Relaxed structures: TaRuRhGe

The outermost plane of Rh on both faces of a (100) film of TaRuRhGe was replaced by Co, Ir or Pt. The film has 16 atoms in its cell. They relaxed, at the in-plane lattice that an earlier step gave it.

A (100) film of TaRuRhGe, about 8 Å thick, relaxed in PBEsol:
16
Lattice="3.9871 0 0 0 7.2987 0 0 0 18.9806" pbc="T T F"
Ge 1.994 7.296 6.41
Ta 1.994 3.651 6.47
Rh 0 5.381 6.541
Ru 0 1.909 6.582
Ta 0 0.001 8.38
Rh 1.994 1.956 8.507
Ge 0 3.649 8.533
Ru 1.994 5.352 8.475
Ge 1.994 -0.001 10.447
Ru 0 1.702 10.505
Rh 0 5.605 10.473
Ta 1.994 3.651 10.601
Rh 1.994 1.732 12.439
Ru 1.994 5.559 12.399
Ta 0 0.001 12.511
Ge 0 3.647 12.571

A (100) film of TaRuRhGe, about 8 Å thick, relaxed in r2SCAN:
16
Lattice="3.9871 0 0 0 7.2987 0 0 0 18.9806" pbc="T T F"
Ta 1.994 3.659 6.438
Ge 1.994 7.283 6.373
Ru 0 1.893 6.541
Rh 0 5.396 6.519
Ta 0 0.007 8.376
Rh 1.994 1.966 8.489
Ge 0 3.645 8.509
Ru 1.994 5.347 8.469
Ru 0 1.697 10.511
Rh 0 5.615 10.491
Ge 1.994 7.295 10.472
Ta 1.994 3.656 10.604
Ru 1.994 5.542 12.439
Ta 0 0.009 12.542
Rh 1.994 1.746 12.462
Ge 0 3.634 12.608

A (100) film of TaRuRhGe, about 8 Å thick, with Co for the outermost Rh, relaxed in PBEsol:
16
Lattice="3.9871 0 0 0 7.2987 0 0 0 19.1603" pbc="T T F"
Ge 1.994 6.764 6.442
Ta 1.994 3.797 6.611
Ru 0 2.048 6.651
Co 0 5.337 6.852
Ta 0 0.084 8.36
Rh 1.994 2.063 8.59
Ru 1.994 5.388 8.646
Ge 0 3.714 8.693
Ge 1.994 0.064 10.468
Ru 0 1.738 10.514
Rh 0 5.712 10.57
Ta 1.994 3.733 10.8
Co 1.994 1.688 12.309
Ta 0 0.148 12.549
Ru 1.994 5.697 12.509
Ge 0 3.115 12.718

A (100) film of TaRuRhGe, about 8 Å thick, with Co for the outermost Rh, relaxed in r2SCAN:
16
Lattice="3.9871 0 0 0 7.2987 0 0 0 19.1603" pbc="T T F"
Ge 1.994 6.725 6.395
Ru 0 2.039 6.609
Ta 1.994 3.802 6.59
Co 0 5.353 6.826
Ta 0 0.09 8.35
Rh 1.994 2.075 8.578
Ru 1.994 5.392 8.636
Ge 0 3.72 8.675
Ge 1.994 0.07 10.485
Ru 0 1.742 10.525
Rh 0 5.724 10.582
Ta 1.994 3.739 10.81
Co 1.994 1.703 12.334
Ta 0 0.153 12.57
Ru 1.994 5.688 12.551
Ge 0 3.076 12.766

A (100) film of TaRuRhGe, about 8 Å thick, with Ir for the outermost Rh, relaxed in PBEsol:
16
Lattice="3.9871 0 0 0 7.2987 0 0 0 19.1603" pbc="T T F"
Ge 1.994 7.155 6.374
Ta 1.994 3.757 6.526
Ru 0 1.767 6.634
Ir 0 5.387 6.655
Ta 0 0.079 8.463
Rh 1.994 2.029 8.563
Ge 0 3.643 8.621
Ru 1.994 5.377 8.579
Ge 1.994 7.293 10.539
Ru 0 1.728 10.581
Rh 0 5.678 10.597
Ta 1.994 3.728 10.697
Ir 1.994 1.738 12.505
Ru 1.994 5.417 12.527
Ta 0 0.108 12.635
Ge 0 3.505 12.786

A (100) film of TaRuRhGe, about 8 Å thick, with Ir for the outermost Rh, relaxed in r2SCAN:
16
Lattice="3.9871 0 0 0 7.2987 0 0 0 19.1603" pbc="T T F"
Ge 1.994 7.094 6.298
Ta 1.994 3.781 6.492
Ru 0 1.722 6.586
Ir 0 5.41 6.629
Ta 0 0.098 8.453
Rh 1.994 2.058 8.538
Ge 0 3.656 8.604
Ru 1.994 5.376 8.572
Ge 1.994 0.007 10.557
Ru 0 1.727 10.588
Rh 0 5.707 10.622
Ta 1.994 3.748 10.707
Ir 1.994 1.76 12.531
Ru 1.994 5.371 12.574
Ta 0 0.131 12.668
Ge 0 3.445 12.863

A (100) film of TaRuRhGe, about 8 Å thick, with Pt for the outermost Rh, relaxed in PBEsol:
16
Lattice="3.9871 0 0 0 7.2987 0 0 0 19.1603" pbc="T T F"
Ge 1.994 0.073 6.427
Pt 0 5.482 6.533
Ta 1.994 3.658 6.584
Ru 0 1.867 6.684
Ta 0 0.014 8.473
Ru 1.994 5.308 8.534
Rh 1.994 1.904 8.622
Ge 0 3.589 8.625
Rh 0 5.554 10.538
Ge 1.994 7.239 10.536
Ru 0 1.659 10.627
Ta 1.994 3.663 10.687
Ru 1.994 5.516 12.476
Ta 0 0.009 12.576
Pt 1.994 1.833 12.627
Ge 0 3.722 12.734

A (100) film of TaRuRhGe, about 8 Å thick, with Pt for the outermost Rh, relaxed in r2SCAN:
16
Lattice="3.9871 0 0 0 7.2987 0 0 0 19.1603" pbc="T T F"
Ge 1.994 0.045 6.375
Ta 1.994 3.679 6.543
Pt 0 5.51 6.505
Ru 0 1.845 6.648
Ta 0 0.027 8.468
Ru 1.994 5.292 8.527
Rh 1.994 1.915 8.603
Ge 0 3.584 8.599
Ru 0 1.643 10.633
Rh 0 5.565 10.557
Ge 1.994 7.233 10.561
Ta 1.994 3.677 10.692
Ru 1.994 5.494 12.512
Ta 0 0.029 12.617
Pt 1.994 1.86 12.656
Ge 0 3.694 12.785
